Relaxed structures: YGaO3

In YGaO3, one Ga atom in 6 was replaced by As or Se. All runs used one cell of 30 atoms, in which the atoms and the lattice relaxed.

As substituting for Ga in YGaO3 (P63cm), 1 in 6, relaxed in HSE06:
30
Lattice="6.24 0 -0.0218 -3.12 5.3511 0.0109 -0.0431 0 11.4402" pbc="T T T"
Y 0.063 0 0.018
Y 3.16 1.769 0.383
Y 0.04 3.582 0.394
O 2.016 0 1
O -0.905 1.73 1.335
O 2.215 3.621 1.325
O 3.135 1.484 2.875
O 0.015 3.867 2.885
As 2.096 0 3.117
Ga 5.011 1.637 3.151
Ga 1.891 3.714 3.162
O 5.688 0 3.589
O 2.26 0 5.042
O -1.157 2.081 4.979
O 1.963 3.27 4.968
Y -0.02 0 5.776
Y 3.113 1.787 6.191
Y -0.007 3.565 6.202
O 4.347 0 6.963
O 0.945 1.656 6.992
O -2.175 3.695 7.003
O 3.102 1.745 8.641
O -0.018 3.606 8.652
Ga 4.148 0 8.832
Ga 1.041 1.761 8.845
Ga -2.079 3.591 8.856
O 0.028 0 9.096
O 4.098 0 10.688
O 1.087 1.938 10.684
O 4.207 3.413 10.673

As substituting for Ga in YGaO3 (P63cm), 1 in 6, relaxed in PBEsol:
30
Lattice="6.1359 0 -0.0208 -3.0679 5.2453 0.0104 -0.0401 0 11.6218" pbc="T T T"
Y 0.04 0 0
Y 3.111 1.749 0.405
Y 0.043 3.496 0.415
O 1.968 0 1.117
O -0.914 1.649 1.309
O 2.154 3.596 1.298
O 3.066 1.671 2.943
O -0.002 3.574 2.953
As 2.05 0 3.181
Ga 5.015 1.723 3.187
Ga 1.947 3.522 3.197
O 5.692 0 3.548
O 2.214 0 5.116
O -1.134 1.98 5.089
O 1.934 3.265 5.078
Y 6.088 0 5.794
Y 3.056 1.758 6.316
Y -0.012 3.487 6.326
O 4.269 0 7.09
O 0.928 1.596 7.11
O -2.14 3.649 7.12
O 3.052 1.739 8.766
O -0.016 3.506 8.776
Ga 4.088 0 8.977
Ga 1.008 1.74 8.985
Ga -2.06 3.506 8.996
O -0.009 0 9.258
O 3.976 0 10.846
O 1.087 1.888 10.851
O -1.981 3.357 10.861

As substituting for Ga in YGaO3 (P63cm), 1 in 6, relaxed in r2SCAN:
30
Lattice="6.2203 0 -0.0201 -3.1102 5.3254 0.0101 -0.0397 0 11.5127" pbc="T T T"
Y 0.057 0 0.016
Y 3.153 1.764 0.388
Y 0.043 3.561 0.398
O 2.006 0 1.038
O -0.906 1.71 1.336
O 2.204 3.615 1.326
O 3.115 1.527 2.901
O 0.004 3.799 2.911
As 2.085 0 3.142
Ga 5.007 1.665 3.168
Ga 1.897 3.66 3.178
O 5.649 0 3.587
O -1.147 2.064 5.013
O 1.963 3.261 5.003
O 2.263 0 5.071
Y 6.197 0 5.765
Y 3.109 1.779 6.242
Y -0.001 3.546 6.252
O 4.344 0 7.017
O 0.948 1.635 7.043
O -2.163 3.69 7.053
O 3.102 1.748 8.698
O -0.008 3.578 8.708
Ga 4.152 0 8.891
Ga 1.034 1.759 8.9
Ga -2.076 3.567 8.911
O 0.016 0 9.158
O 1.095 1.924 10.746
O 4.073 0 10.75
O -2.015 3.402 10.756

Se substituting for Ga in YGaO3 (P63cm), 1 in 6, spin-polarized, relaxed in HSE06:
30
Lattice="6.1521 0.0072 -0.0198 -3.0697 5.331 0.0197 -0.0379 0.0215 11.5484" pbc="T T T"
Y 3.104 1.812 0.046
Y 6.135 0.007 0.06
Y 0.028 3.521 0.558
O 2.029 0.161 1.221
O 5.022 1.623 1.217
O 2.234 3.593 1.26
O 0.146 3.158 2.853
Ga 5.142 1.713 3.145
Se 2.179 0.285 3.162
O 3.058 1.803 3.161
Ga 1.938 3.562 3.181
O 2.619 5.289 3.492
O 2.148 0.091 5.105
O -1.132 1.977 5.085
O 1.92 3.413 5.108
Y 6.061 0.038 5.768
Y 3.042 1.847 6.279
Y -0.037 3.57 6.265
O 4.201 0.064 7.07
O 0.928 1.668 7.097
O 3.971 3.729 7.08
O -0.034 3.589 8.696
Ga 0.93 1.811 8.947
O 3.048 1.829 8.937
Ga 1.02 5.317 8.947
Ga -2.048 3.652 8.957
O -0.04 0.034 9.198
O 0.943 1.945 10.804
O -1.92 3.571 10.814
O 0.897 5.244 10.797

Se substituting for Ga in YGaO3 (P63cm), 1 in 6, spin-polarized, relaxed in PBEsol:
30
Lattice="6.1226 0.0143 -0.0146 -3.0488 5.3094 0.0146 -0.0279 0.016 11.5657" pbc="T T T"
Y 3.085 1.808 0.051
Y 3.053 5.323 0.073
Y 0.023 3.512 0.561
O 2.001 0.155 1.209
O 5.006 1.619 1.222
O 2.216 3.584 1.253
O 0.12 3.193 2.861
Se 2.173 0.284 3.169
Ga 5.117 1.717 3.156
O 3.073 1.842 3.169
Ga 1.942 3.55 3.183
O 2.67 5.27 3.493
O 2.147 0.07 5.129
O -1.114 1.957 5.1
O 1.913 3.405 5.117
Y 6.044 0.036 5.778
Y 3.037 1.835 6.288
Y -0.025 3.551 6.28
O 4.194 0.063 7.079
O 0.933 1.648 7.101
O 3.954 3.713 7.087
O -0.022 3.572 8.693
Ga 0.939 1.799 8.959
O 3.041 1.819 8.951
Ga -2.03 3.627 8.967
Ga 1.026 5.298 8.959
O 6.09 0.043 9.211
O 0.944 1.939 10.825
O -1.898 3.542 10.831
O 0.897 5.218 10.818

Se substituting for Ga in YGaO3 (P63cm), 1 in 6, spin-polarized, relaxed in r2SCAN:
30
Lattice="6.1517 0.0111 -0.0168 -3.0661 5.3332 0.0168 -0.0322 0.0184 11.5778" pbc="T T T"
Y 3.102 1.817 0.032
Y 6.132 0.012 0.064
Y 0.026 3.525 0.564
O 2.022 0.164 1.215
O 5.017 1.626 1.226
O 2.236 3.595 1.264
O 0.147 3.159 2.866
Se 2.186 0.292 3.171
Ga 5.136 1.719 3.155
O 3.073 1.828 3.174
Ga 1.947 3.56 3.188
O 2.624 5.293 3.493
O 2.157 0.084 5.128
O -1.129 1.975 5.096
O 1.925 3.412 5.118
Y 6.066 0.037 5.779
Y 3.049 1.847 6.307
Y -0.029 3.569 6.28
O 4.212 0.063 7.094
O 0.931 1.66 7.118
O 3.973 3.735 7.104
O -0.026 3.59 8.713
Ga 0.931 1.809 8.969
O 3.052 1.829 8.964
Ga -2.038 3.656 8.978
Ga 1.03 5.315 8.969
O -0.035 0.032 9.225
O 0.941 1.95 10.827
O -1.908 3.57 10.835
O 0.902 5.239 10.82
